Relaxed structures from a DFT study of interstitial Zn in C (Fd-3m)

They can include metastable forms, forms that only their symmetry keeps from distorting, and reference structures, such as a clean host or a free molecule. Many lattices were held, and may come from another functional.

A supercell with the defect (64 C and 1 Zn atoms, charge -1, net moment 1 μB), relaxed in r2SCAN:
65
Lattice="0 0 7.1222 0 -7.1222 0 7.1222 0 0" pbc="T T T"
C 0.448 -3.131 0.448
C 3.965 -3.139 0.444
C 5.687 -1.536 0.438
C 2.21 -1.314 0.432
C 3.985 -6.659 0.476
C 2.272 -4.848 0.455
C 5.767 -4.844 0.499
C 0.647 -6.409 0.625
C 6.653 -2.272 1.342
C 3.102 -2.214 1.327
C 4.903 -0.46 1.311
C 3.118 -5.787 1.367
C 6.72 -5.665 1.44
C 1.35 -3.983 1.35
C 4.893 -3.984 1.365
C 1.374 -0.391 1.366
C 2.25 -6.665 2.248
C 5.811 -6.671 2.224
C 4.017 -4.9 2.243
C 2.227 -3.098 2.228
C 5.783 -3.122 2.234
C 0.428 -1.31 2.202
C 4.001 -1.335 2.214
C 0.462 -4.83 2.287
C 1.372 -5.783 3.12
C 4.909 -5.801 3.121
C 3.122 -4.009 3.122
C 6.676 -3.974 3.115
C 4.895 -2.25 3.087
C 1.323 -2.211 3.101
C 3.101 -0.438 3.103
C 6.675 -0.441 3.11
C 0.479 -6.654 3.984
C 3.983 -6.716 3.985
C 2.244 -4.899 4.019
C 5.823 -4.881 3.985
C 0.442 -3.127 3.979
C 4.004 -3.131 4.004
C 5.76 -1.383 3.96
C 2.21 -1.334 4.002
C 6.835 -5.656 4.771
C 6.672 -2.3 4.832
C 4.757 -0.613 4.761
C 3.12 -5.801 4.909
C 1.362 -3.983 4.898
C 4.895 -4.035 4.894
C 3.083 -2.253 4.894
C 1.314 -0.452 4.905
Zn 5.74 -6.669 5.729
C 0.461 -1.499 5.711
C 2.221 -6.675 5.807
C 0.493 -4.854 5.766
C 3.983 -4.882 5.823
C 5.767 -3.163 5.768
C 2.231 -3.124 5.785
C 3.955 -1.389 5.758
C 6.596 -0.989 6.594
C 1.423 -5.688 6.699
C 3.103 -3.985 6.678
C 6.674 -4.012 6.675
C 1.35 -2.266 6.66
C 4.814 -2.321 6.667
C 3.11 -0.445 6.673
C 4.771 -5.653 6.834
C 6.8 -6.978 7.086

A supercell with the defect (216 C and 1 Zn atoms, charge -1, net moment 1 μB), relaxed in r2SCAN:
217
Lattice="0 0 10.6834 0 -10.6834 0 10.6834 0 0" pbc="T T T"
C 2.233 -4.893 0.448
C 5.771 -4.903 0.446
C 9.342 -4.906 0.447
C 7.515 -3.174 0.438
C 0.446 -3.148 0.444
C 4 -3.111 0.444
C 9.246 -1.547 0.44
C 2.216 -1.316 0.435
C 5.781 -1.337 0.443
C 4.012 -10.23 0.451
C 7.541 -10.219 0.476
C 5.783 -8.452 0.455
C 2.296 -8.382 0.458
C 9.335 -8.386 0.507
C 0.455 -6.659 0.453
C 4.025 -6.656 0.45
C 7.559 -6.662 0.457
C 0.654 -9.955 0.635
C 4.904 -7.557 1.344
C 3.127 -5.772 1.342
C 6.669 -5.782 1.342
C 10.24 -5.777 1.346
C 1.338 -4.012 1.337
C 4.891 -4 1.336
C 8.442 -4.026 1.339
C 10.215 -2.287 1.347
C 3.106 -2.215 1.331
C 6.666 -2.235 1.33
C 8.464 -0.46 1.312
C 4.895 -0.442 1.339
C 6.653 -9.353 1.368
C 3.145 -9.322 1.35
C 10.284 -9.21 1.448
C 1.36 -7.521 1.359
C 8.46 -7.519 1.377
C 1.384 -0.386 1.376
C 5.776 -10.233 2.243
C 9.375 -10.222 2.224
C 4.022 -8.444 2.239
C 7.567 -8.449 2.24
C 2.241 -6.651 2.239
C 5.79 -6.673 2.232
C 0.449 -4.893 2.232
C 4.008 -4.886 2.229
C 7.56 -4.9 2.233
C 2.221 -3.107 2.22
C 5.78 -3.114 2.225
C 9.343 -3.145 2.242
C 0.433 -1.313 2.207
C 4.004 -1.329 2.226
C 7.568 -1.339 2.219
C 2.267 -10.217 2.264
C 0.465 -8.37 2.304
C 9.347 -6.646 2.256
C 1.353 -9.32 3.146
C 4.9 -9.344 3.13
C 8.463 -9.343 3.118
C 3.127 -7.555 3.125
C 6.679 -7.564 3.126
C 1.342 -5.771 3.126
C 4.899 -5.781 3.119
C 8.456 -5.776 3.131
C 3.115 -3.996 3.115
C 6.672 -4.005 3.115
C 10.235 -4.013 3.124
C 1.33 -2.213 3.102
C 4.892 -2.222 3.113
C 8.456 -2.23 3.113
C 3.133 -0.432 3.132
C 6.676 -0.446 3.115
C 10.242 -0.435 3.112
C 10.248 -7.52 3.161
C 0.453 -10.229 4.01
C 4.016 -10.232 4.014
C 7.571 -10.238 4.004
C 5.792 -8.455 4.014
C 2.242 -8.444 4.022
C 9.354 -8.449 4.016
C 0.451 -6.651 4.028
C 4.013 -6.67 4.012
C 7.568 -6.677 4.013
C 2.229 -4.885 4.008
C 5.786 -4.895 4.007
C 9.347 -4.895 4.009
C 0.444 -3.109 3.998
C 4.004 -3.111 4.004
C 7.562 -3.119 4
C 2.225 -1.328 4.002
C 5.784 -1.336 4.001
C 9.348 -1.334 3.999
C 3.133 -9.343 4.899
C 6.68 -9.349 4.898
C 10.243 -9.344 4.9
C 1.345 -7.555 4.904
C 4.903 -7.565 4.902
C 8.46 -7.567 4.901
C 3.12 -5.78 4.898
C 6.677 -5.79 4.898
C 10.241 -5.774 4.896
C 1.336 -3.998 4.891
C 4.894 -4.005 4.894
C 8.454 -4.015 4.885
C 3.112 -2.222 4.891
C 6.67 -2.23 4.886
C 10.236 -2.227 4.886
C 1.34 -0.441 4.894
C 4.893 -0.443 4.892
C 8.457 -0.448 4.89
C 2.245 -10.233 5.774
C 5.775 -10.243 5.774
C 9.35 -10.242 5.786
C 0.456 -8.451 5.782
C 4.016 -8.454 5.792
C 7.574 -8.464 5.793
C 2.234 -6.672 5.79
C 5.791 -6.68 5.791
C 9.354 -6.666 5.773
C 0.447 -4.899 5.774
C 4.008 -4.895 5.786
C 7.564 -4.904 5.782
C 2.226 -3.112 5.78
C 5.781 -3.119 5.781
C 9.342 -3.139 5.758
C 0.444 -1.335 5.781
C 4.001 -1.336 5.782
C 7.558 -1.347 5.767
C 10.237 -4.033 6.648
C 8.451 -2.268 6.632
C 6.646 -0.449 6.646
C 1.37 -9.352 6.651
C 8.467 -9.358 6.68
C 4.899 -9.349 6.679
C 3.127 -7.563 6.679
C 6.683 -7.575 6.682
C 10.241 -7.539 6.651
C 1.342 -5.78 6.67
C 4.899 -5.79 6.676
C 8.456 -5.796 6.67
C 3.115 -4.004 6.672
C 6.669 -4.018 6.668
C 1.331 -2.232 6.668
C 4.886 -2.23 6.669
C 10.235 -0.45 6.671
C 3.116 -0.445 6.676
C 7.535 -10.279 7.535
C 0.479 -10.216 7.539
C 9.387 -8.428 7.544
C 0.44 -3.165 7.523
C 9.319 -1.399 7.513
C 4.006 -10.238 7.569
C 5.794 -8.464 7.573
C 2.241 -8.449 7.565
C 0.457 -6.663 7.559
C 4.014 -6.677 7.567
C 7.571 -6.687 7.57
C 2.233 -4.898 7.56
C 5.782 -4.904 7.563
C 9.344 -4.915 7.552
C 4.001 -3.119 7.561
C 7.552 -3.141 7.551
C 2.221 -1.336 7.569
C 5.767 -1.347 7.556
C 10.404 -9.204 8.331
C 8.312 -0.623 8.316
C 1.34 -4.023 8.445
C 8.441 -4.041 8.439
C 6.629 -2.269 8.449
C 10.229 -2.324 8.38
C 6.68 -9.358 8.466
C 3.118 -9.344 8.461
C 4.901 -7.568 8.459
C 8.467 -7.568 8.466
C 1.376 -7.522 8.46
C 3.13 -5.777 8.456
C 6.67 -5.797 8.455
C 10.241 -5.79 8.451
C 4.884 -4.017 8.454
C 3.115 -2.23 8.456
C 1.316 -0.453 8.466
C 4.891 -0.448 8.456
C 5.786 -10.243 9.349
Zn 9.298 -10.227 9.289
C 0.504 -8.393 9.332
C 2.255 -6.648 9.346
C 0.448 -4.905 9.342
C 4.009 -4.897 9.346
C 7.553 -4.916 9.343
C 9.321 -3.177 9.321
C 2.245 -3.143 9.345
C 5.757 -3.141 9.34
C 0.461 -1.517 9.263
C 7.509 -1.403 9.317
C 4.001 -1.334 9.347
C 2.224 -10.226 9.369
C 4.016 -8.451 9.352
C 7.545 -8.427 9.384
C 5.773 -6.667 9.353
C 9.352 -6.674 9.35
C 4.9 -9.345 10.242
C 3.156 -7.526 10.246
C 6.651 -7.54 10.241
C 10.246 -7.545 10.246
C 1.346 -5.778 10.239
C 4.894 -5.778 10.24
C 8.452 -5.79 10.24
C 3.125 -4.014 10.235
C 6.643 -4.038 10.236
C 10.231 -4.03 10.23
C 1.356 -2.282 10.22
C 8.368 -2.339 10.224
C 4.886 -2.228 10.236
C 10.161 -0.998 10.157
C 6.67 -0.453 10.233
C 3.115 -0.437 10.24
C 1.436 -9.227 10.265
C 8.331 -9.201 10.403
C 10.394 -10.541 10.625

A supercell with the defect (64 C and 1 Zn atoms, charge -1, net moment 1 μB), relaxed in HSE06 with r2SCAN's correction to the forces for the k-mesh:
65
Lattice="0 0 7.0868 0 -7.0868 0 7.0868 0 0" pbc="T T T"
C 0.451 -3.111 0.444
C 3.949 -3.121 0.443
C 5.657 -1.527 0.436
C 2.204 -1.305 0.429
C 3.969 -6.624 0.473
C 2.265 -4.822 0.452
C 5.746 -4.814 0.497
C 0.652 -6.371 0.619
C 1.346 -3.959 1.343
C 6.622 -2.254 1.335
C 3.089 -2.199 1.321
C 4.881 -0.454 1.306
C 3.105 -5.753 1.36
C 6.689 -5.63 1.434
C 4.871 -3.958 1.36
C 1.37 -0.384 1.358
C 2.243 -6.629 2.235
C 5.786 -6.634 2.213
C 4.001 -4.873 2.23
C 2.221 -3.079 2.216
C 5.759 -3.103 2.222
C 0.43 -1.3 2.188
C 3.985 -1.326 2.203
C 0.467 -4.802 2.276
C 4.887 -5.766 3.107
C 1.368 -5.748 3.103
C 3.109 -3.984 3.106
C 6.645 -3.948 3.1
C 1.319 -2.195 3.086
C 4.873 -2.234 3.072
C 3.089 -0.432 3.088
C 6.645 -0.433 3.096
C 5.738 -1.374 3.939
C 3.968 -6.678 3.964
C 0.483 -6.619 3.96
C 2.238 -4.87 3.998
C 5.798 -4.851 3.963
C 0.446 -3.107 3.958
C 3.989 -3.111 3.983
C 2.205 -1.324 3.98
C 6.809 -5.618 4.744
C 4.733 -0.61 4.735
C 6.641 -2.281 4.81
C 3.109 -5.767 4.885
C 1.358 -3.957 4.873
C 4.873 -4.009 4.869
C 3.07 -2.238 4.869
C 1.312 -0.444 4.88
Zn 5.715 -6.628 5.696
C 0.496 -4.825 5.737
C 5.743 -3.141 5.739
C 0.469 -1.483 5.681
C 3.939 -1.38 5.729
C 2.215 -6.639 5.774
C 3.968 -4.853 5.791
C 2.225 -3.105 5.755
C 3.09 -3.961 6.644
C 6.645 -3.986 6.642
C 4.791 -2.306 6.632
C 1.348 -2.248 6.628
C 6.569 -0.981 6.564
C 3.099 -0.438 6.64
C 1.416 -5.657 6.66
C 4.749 -5.616 6.806
C 6.747 -6.947 7.081

A supercell with the defect (64 C and 1 Zn atoms, charge -1, net moment 1 μB), relaxed in PBEsol with r2SCAN's correction to the forces for the k-mesh:
65
Lattice="0 0 7.1099 0 -7.1099 0 7.1099 0 0" pbc="T T T"
C 0.452 -3.122 0.446
C 3.962 -3.131 0.444
C 5.679 -1.531 0.44
C 2.211 -1.31 0.431
C 3.983 -6.647 0.474
C 2.273 -4.837 0.454
C 5.764 -4.831 0.498
C 0.656 -6.396 0.623
C 1.351 -3.972 1.348
C 6.645 -2.262 1.341
C 3.099 -2.206 1.326
C 4.9 -0.455 1.309
C 3.116 -5.772 1.365
C 6.71 -5.652 1.438
C 4.886 -3.971 1.364
C 1.374 -0.388 1.362
C 2.25 -6.651 2.242
C 5.805 -6.656 2.219
C 4.014 -4.889 2.238
C 2.229 -3.089 2.223
C 5.777 -3.113 2.229
C 0.432 -1.305 2.196
C 3.998 -1.33 2.21
C 0.469 -4.818 2.283
C 1.372 -5.767 3.114
C 4.903 -5.785 3.116
C 3.119 -3.997 3.117
C 6.666 -3.961 3.11
C 1.324 -2.202 3.096
C 4.888 -2.241 3.082
C 3.098 -0.434 3.097
C 6.667 -0.435 3.106
C 3.98 -6.699 3.976
C 0.483 -6.642 3.974
C 2.245 -4.886 4.011
C 5.816 -4.868 3.976
C 0.447 -3.117 3.971
C 4.002 -3.121 3.996
C 5.758 -1.377 3.952
C 2.211 -1.328 3.993
C 4.748 -0.61 4.75
C 6.83 -5.637 4.76
C 6.663 -2.288 4.826
C 3.119 -5.785 4.9
C 1.363 -3.971 4.889
C 4.889 -4.022 4.885
C 3.08 -2.244 4.884
C 1.316 -0.446 4.898
Zn 5.732 -6.65 5.713
C 0.471 -1.489 5.701
C 3.952 -1.383 5.749
C 2.222 -6.661 5.794
C 3.981 -4.87 5.809
C 0.497 -4.842 5.757
C 5.762 -3.152 5.758
C 2.232 -3.116 5.774
C 6.584 -0.982 6.581
C 1.423 -5.676 6.684
C 3.1 -3.974 6.666
C 6.667 -3.999 6.665
C 1.353 -2.257 6.651
C 4.808 -2.313 6.655
C 3.109 -0.44 6.662
C 4.764 -5.634 6.826
C 6.767 -6.951 7.087
